Relaxed structures: Mo2S3Te

In Mo2S3Te, every Mo atom was replaced by Zr, Nb, Hf or W. Each began in the structure of Mo2S3Te, and the atoms and the lattice relaxed within its symmetry.

Zr2S3Te (P3m1), relaxed in r2SCAN+rVV10 (VASP):
{"group": "P3m1", "cell": {"a": 3.647, "c": 12.868}, "sites": [["S", "1b", "1/3", "2/3", 0.6153], ["S", "1c", "2/3", "1/3", 0.1386], ["S", "1c", "2/3", "1/3", 0.3787], ["Te", "1b", "1/3", "2/3", 0.8833], ["Zr", "1b", "1/3", "2/3", 0.2587], ["Zr", "1c", "2/3", "1/3", 0.7252]]}

Zr2S3Te (P3m1), relaxed in rev-vdW-DF2 (VASP):
{"group": "P3m1", "cell": {"a": 3.619, "c": 12.749}, "sites": [["S", "1b", "1/3", "2/3", 0.612], ["S", "1c", "2/3", "1/3", 0.1369], ["S", "1c", "2/3", "1/3", 0.3813], ["Te", "1b", "1/3", "2/3", 0.8868], ["Zr", "1b", "1/3", "2/3", 0.2593], ["Zr", "1c", "2/3", "1/3", 0.7237]]}

Nb2S3Te (P3m1), relaxed in r2SCAN+rVV10 (VASP):
{"group": "P3m1", "cell": {"a": 3.422, "c": 12.628}, "sites": [["Nb", "1b", "1/3", "2/3", 0.2603], ["Nb", "1c", "2/3", "1/3", 0.7256], ["S", "1b", "1/3", "2/3", 0.6118], ["S", "1c", "2/3", "1/3", 0.1389], ["S", "1c", "2/3", "1/3", 0.3804], ["Te", "1b", "1/3", "2/3", 0.8831]]}

Hf2S3Te (P3m1), relaxed in r2SCAN+rVV10 (VASP):
{"group": "P3m1", "cell": {"a": 3.595, "c": 12.891}, "sites": [["Hf", "1b", "1/3", "2/3", 0.2592], ["Hf", "1c", "2/3", "1/3", 0.7252], ["S", "1b", "1/3", "2/3", 0.6155], ["S", "1c", "2/3", "1/3", 0.1399], ["S", "1c", "2/3", "1/3", 0.3783], ["Te", "1b", "1/3", "2/3", 0.8819]]}

Hf2S3Te (P3m1), relaxed in rev-vdW-DF2 (VASP):
{"group": "P3m1", "cell": {"a": 3.571, "c": 12.785}, "sites": [["Hf", "1b", "1/3", "2/3", 0.2599], ["Hf", "1c", "2/3", "1/3", 0.7235], ["S", "1b", "1/3", "2/3", 0.6116], ["S", "1c", "2/3", "1/3", 0.1381], ["S", "1c", "2/3", "1/3", 0.381], ["Te", "1b", "1/3", "2/3", 0.8859]]}

W2S3Te (P3m1), relaxed in r2SCAN+rVV10 (VASP):
{"group": "P3m1", "cell": {"a": 3.258, "c": 12.915}, "sites": [["S", "1b", "1/3", "2/3", 0.6146], ["S", "1c", "2/3", "1/3", 0.1386], ["S", "1c", "2/3", "1/3", 0.3764], ["Te", "1b", "1/3", "2/3", 0.8816], ["W", "1b", "1/3", "2/3", 0.2574], ["W", "1c", "2/3", "1/3", 0.7313]]}

Zr2S3Te (P3m1), held on the lattice of Mo2S3Te, relaxed in r2SCAN+rVV10 (VASP):
{"group": "P3m1", "cell": {"a": 3.261, "c": 12.843}, "sites": [["S", "1b", "1/3", "2/3", 0.5979], ["S", "1c", "2/3", "1/3", 0.1316], ["S", "1c", "2/3", "1/3", 0.3877], ["Te", "1b", "1/3", "2/3", 0.9004], ["Zr", "1b", "1/3", "2/3", 0.2609], ["Zr", "1c", "2/3", "1/3", 0.7215]]}

Zr2S3Te (P3m1), held on the lattice of Mo2S3Te, relaxed in rev-vdW-DF2 (VASP):
{"group": "P3m1", "cell": {"a": 3.255, "c": 12.74}, "sites": [["S", "1b", "1/3", "2/3", 0.5955], ["S", "1c", "2/3", "1/3", 0.1291], ["S", "1c", "2/3", "1/3", 0.3894], ["Te", "1b", "1/3", "2/3", 0.9038], ["Zr", "1b", "1/3", "2/3", 0.2607], ["Zr", "1c", "2/3", "1/3", 0.7214]]}
